Relaxed structures: In7P2As5

In In7P2As5, every In atom was replaced by Al or Ga. Each began in the structure of In7P2As5, and the atoms and the lattice relaxed within its symmetry.

In7P2As5 (R3m), relaxed in LDA (CP2K):
{"group": "R3m", "cell": {"a": 4.234, "c": 72.587}, "sites": [["As", "3a", 0, 0, 0.2865], ["As", "3a", 0, 0, 0.429], ["As", "3a", 0, 0, 0.5715], ["As", "3a", 0, 0, 0.714], ["As", "3a", 0, 0, 0.8565], ["In", "3a", 0, 0, 0.035], ["In", "3a", 0, 0, 0.1775], ["In", "3a", 0, 0, 0.3225], ["In", "3a", 0, 0, 0.465], ["In", "3a", 0, 0, 0.6075], ["In", "3a", 0, 0, 0.75], ["In", "3a", 0, 0, 0.8925], ["P", "3a", 0, 0, 0.0001], ["P", "3a", 0, 0, 0.1425]]}

Al7P2As5 (R3m), relaxed in LDA (CP2K):
{"group": "R3m", "cell": {"a": 3.94, "c": 67.589}, "sites": [["Al", "3a", 0, 0, 0.1075], ["Al", "3a", 0, 0, 0.25], ["Al", "3a", 0, 0, 0.3925], ["Al", "3a", 0, 0, 0.535], ["Al", "3a", 0, 0, 0.6775], ["Al", "3a", 0, 0, 0.8226], ["Al", "3a", 0, 0, 0.965], ["As", "3a", 0, 0, 0.1435], ["As", "3a", 0, 0, 0.286], ["As", "3a", 0, 0, 0.4285], ["As", "3a", 0, 0, 0.571], ["As", "3a", 0, 0, 0.7135], ["P", "3a", 0, 0, 0.8574], ["P", "3a", 0, 0, 0.9999]]}

Ga7P2As5 (R3m), relaxed in LDA (CP2K):
{"group": "R3m", "cell": {"a": 3.93, "c": 67.416}, "sites": [["As", "3a", 0, 0, 0.1436], ["As", "3a", 0, 0, 0.2861], ["As", "3a", 0, 0, 0.4286], ["As", "3a", 0, 0, 0.571], ["As", "3a", 0, 0, 0.7135], ["Ga", "3a", 0, 0, 0.1075], ["Ga", "3a", 0, 0, 0.25], ["Ga", "3a", 0, 0, 0.3925], ["Ga", "3a", 0, 0, 0.5349], ["Ga", "3a", 0, 0, 0.6774], ["Ga", "3a", 0, 0, 0.8226], ["Ga", "3a", 0, 0, 0.9651], ["P", "3a", 0, 0, 0.8574], ["P", "3a", 0, 0, 0.9998]]}

Ga7P2As5 (R3m), held on the lattice of In7P2As5, relaxed in PBE (VASP):
{"group": "R3m", "cell": {"a": 4.33, "c": 74.228}, "sites": [["As", "3a", 0, 0, 0.1438], ["As", "3a", 0, 0, 0.2862], ["As", "3a", 0, 0, 0.4287], ["As", "3a", 0, 0, 0.5712], ["As", "3a", 0, 0, 0.7136], ["Ga", "3a", 0, 0, 0.1076], ["Ga", "3a", 0, 0, 0.25], ["Ga", "3a", 0, 0, 0.3924], ["Ga", "3a", 0, 0, 0.5349], ["Ga", "3a", 0, 0, 0.6773], ["Ga", "3a", 0, 0, 0.8227], ["Ga", "3a", 0, 0, 0.9651], ["P", "3a", 0, 0, 0.8571], ["P", "3a", 0, 0, 0.9995]]}

Ga7P2As5 (R3m), held on the lattice of In7P2As5, relaxed in LDA (CP2K):
{"group": "R3m", "cell": {"a": 4.234, "c": 72.587}, "sites": [["As", "3a", 0, 0, 0.2864], ["As", "3a", 0, 0, 0.4288], ["As", "3a", 0, 0, 0.5713], ["As", "3a", 0, 0, 0.7138], ["As", "3a", 0, 0, 0.8563], ["Ga", "3a", 0, 0, 0.035], ["Ga", "3a", 0, 0, 0.1774], ["Ga", "3a", 0, 0, 0.3226], ["Ga", "3a", 0, 0, 0.4651], ["Ga", "3a", 0, 0, 0.6076], ["Ga", "3a", 0, 0, 0.75], ["Ga", "3a", 0, 0, 0.8925], ["P", "3a", 0, 0, 0.0005], ["P", "3a", 0, 0, 0.1429]]}
